Crystal record: ScNi4Ga8 (I4/mmm)

The starting structure is that of ScFe4Al8 (I4/mmm), with Fe replaced by Ni, and Al replaced by Ga.

Method
VASP relaxed the atoms and the lattice in PBE, with PBE PAW potentials (Sc_sv, Ni_pv, Ga_d), a 520 eV cutoff, Gaussian smearing of 0.1 eV and 6×6×6 k-points along the computed cell's own vectors. The spins are collinear and spin–orbit coupling is left out, so no moment has an orbital part. An atom's moment is the part within a sphere round it, so the atoms' moments needn't add up to the cell's.

Computing times, on virtual CPUs of a shared server
Method | k-points | Work | Runs | Total CPU time
PBE (VASP) | 6×6×6 | 1 cell of 13 atoms, relaxed | 6 | 7.8 h
A total includes any relaxation, mostly from another method's geometry, and further runs for band edges, spin states, other properties or references, whose cells and meshes can differ.

The PBE formation energy is against the pure elements, each relaxed by the same method, and has no fitted corrections. In a test on known compounds, such values lay typically 0.05 eV per atom from measured enthalpies, and over 0.18 in one case of ten. It doesn't show whether the crystal is stable against other compounds.

Results
Property | Method and value
Net spin moment of the 13-atom cell | PBE gives 0.00 μB
Formation energy | PBE gives −0.397 eV/atom
Volume | PBE gives 14.31 Å³ per atom

In PBE the state given has no atom with a moment of 0.1 μB or more, and no gap or one of under 0.1 eV. Its spins started with sizes of 1.5 μB on Ni. The crystal was first relaxed from a start with parallel spins, and two other patterns of signs were then tried at that geometry. Both ended with much the same moments as the first. An order that wasn't tried may lie lower. The relaxation kept the symmetry of the atoms and their starting spins. Any distortions of under 0.02 Å were then averaged out.

Structure
The crystal is tetragonal, I4/mmm (No. 139), with a = 8.506 Å, c = 5.142 Å. These and the sites are of the conventional cell, and the computed one has 13 atoms.

Element | Site | Position | Spin moment in PBE (μB)
Sc | 2a | 0, 0, 0 | 0.00
Ni | 8f | 1/4, 1/4, 1/4 | 0.00
Ga | 8i | 0, 0.3381, 0 | 0.00
Ga | 8j | 0, 0.2194, 1/2 | 0.00